Computed properties of LaWTe (P4/nmm)

LaWTe was derived from LaSbTe (P4/nmm) by replacing Sb by W.

Method
Structure relaxed by PBE in our DFT code. Relaxed separately: the machine-learned potential MACE-MPA-0 and LDA (VASP).

Computing times, on virtual CPUs of a shared Intel Xeon (Granite Rapids) server
Method | k-points | One run
PBE (our DFT code) | 8×8×4 | 61 s on 1 CPU
LDA (VASP) | 8×8×4 | not given
r2SCAN (VASP) | 8×8×4 | not given
MACE-MPA-0 | n/a | under 1 s on 1 CPU
One run is the wall time to compute the 6-atom cell from scratch, at fixed geometry with those k-points, plus any analysis of its bands, orbitals and charges, which differs between methods.

The cell's proportions changed by 49% as it relaxed. A machine-learned potential finds that this structure, once disturbed, distorts and gains at least 125 meV per atom. The density of states is a broadened average over interpolated bands, and can be 20% or more from the value at the Fermi level itself. PBE: This metal's phonons change too much with the k-mesh or smearing to give.

Structure
Tetragonal, P4/nmm (No. 129, origin choice 1), with a = 3.788 Å, c = 12.377 Å
W 2a (0, 0, 0)
Te 2c (0, 1/2, 0.3716)
La 2c (1/2, 0, 0.2302)

Properties
Method | Formation energy (eV/atom) | Volume per atom (Å³) | Density of states at E_F (states/eV per atom)
PBE | −0.052 | 29.59 | 1.22
MACE-MPA-0 | −0.163 | 33.87 | n/a
LDA | −0.026 | 26.53 | 1.04

It has no band gap in PBE, and the states at the Fermi level are mainly W d and Te p.

Stability
At 0 K, PBE finds it unstable, with imaginary vibration at the zone centre (down to 65i cm⁻¹).